Relaxed structures: BaScAuTe3

Films of BaScAuTe3 with (110) faces were cut to different thicknesses. Each has the bulk's composition, and bare surfaces. Indices refer to the conventional cell of the ordered crystal (Cmcm). The in-plane lattice was held at the bulk's, and all atoms relaxed.

The (110) surface of BaScAuTe3 (Cmcm), 4.2 Å film, relaxed in PBEsol:
12
Lattice="11.0352 0 0 0 7.6128 0 0 0 16.8336" pbc="T T F"
Te 0.437 6.464 6.98
Te 5.08 6.464 6.98
Te 8.276 1.001 7.149
Au 2.759 0.111 7.432
Ba 8.276 5.247 7.78
Sc 0 1.232 8.417
Sc 5.518 1.232 8.417
Ba 2.759 4.83 9.053
Au 8.276 2.353 9.402
Te 2.759 1.463 9.684
Te 5.955 3.614 9.854
Te 10.598 3.614 9.854

The (110) surface of BaScAuTe3 (Cmcm), 8.3 Å film, relaxed in PBEsol:
24
Lattice="11.0352 0 0 0 7.6128 0 0 0 20.9864" pbc="T T F"
Te 0.361 6.349 7.034
Te 5.156 6.349 7.034
Au 2.759 7.436 7.153
Ba 8.276 5.022 7.377
Te 2.759 2.416 7.77
Te 8.276 0.585 8.482
Sc 0.192 1.021 8.64
Sc 5.326 1.021 8.64
Ba 2.759 5.208 9.583
Te 6.098 3.745 9.743
Te 10.455 3.745 9.743
Au 2.759 1.37 10.243
Au 8.276 2.326 10.743
Te 0.581 7.565 11.244
Te 4.937 7.565 11.244
Ba 8.276 6.102 11.403
Sc 5.709 2.676 12.346
Sc 10.844 2.676 12.346
Te 2.759 3.112 12.505
Te 8.276 1.281 13.216
Ba 2.759 6.288 13.61
Au 8.276 3.874 13.834
Te 5.879 4.96 13.952
Te 10.674 4.96 13.952

The (110) surface of BaScAuTe3 (Cmcm), 12.5 Å film, relaxed in PBEsol:
36
Lattice="11.0352 0 0 0 7.6128 0 0 0 25.1393" pbc="T T F"
Au 2.759 6.575 6.444
Te 0.195 6.656 6.845
Te 5.322 6.656 6.845
Ba 8.276 4.79 7.428
Te 2.759 2.151 7.81
Te 8.276 0.536 8.39
Sc 0.141 1.151 8.747
Sc 5.376 1.151 8.747
Ba 2.759 5.3 9.252
Te 6.007 3.791 9.893
Te 10.546 3.791 9.893
Au 2.759 1.207 10.297
Au 8.276 2.354 10.492
Te 0.554 7.5 11.25
Te 4.964 7.5 11.25
Ba 8.276 6.109 11.364
Te 2.759 3.457 12.122
Sc 0 2.465 12.57
Sc 5.518 2.465 12.57
Te 8.276 1.472 13.017
Ba 2.759 6.433 13.775
Te 6.071 5.042 13.889
Te 10.481 5.042 13.889
Au 2.759 2.575 14.648
Au 8.276 3.722 14.842
Te 0.489 1.138 15.247
Te 5.028 1.138 15.247
Ba 8.276 7.242 15.887
Sc 5.659 3.778 16.392
Sc 10.894 3.778 16.392
Te 2.759 4.393 16.749
Te 8.276 2.778 17.329
Ba 2.759 0.139 17.711
Te 5.713 5.886 18.294
Te 10.84 5.886 18.294
Au 8.276 5.967 18.695
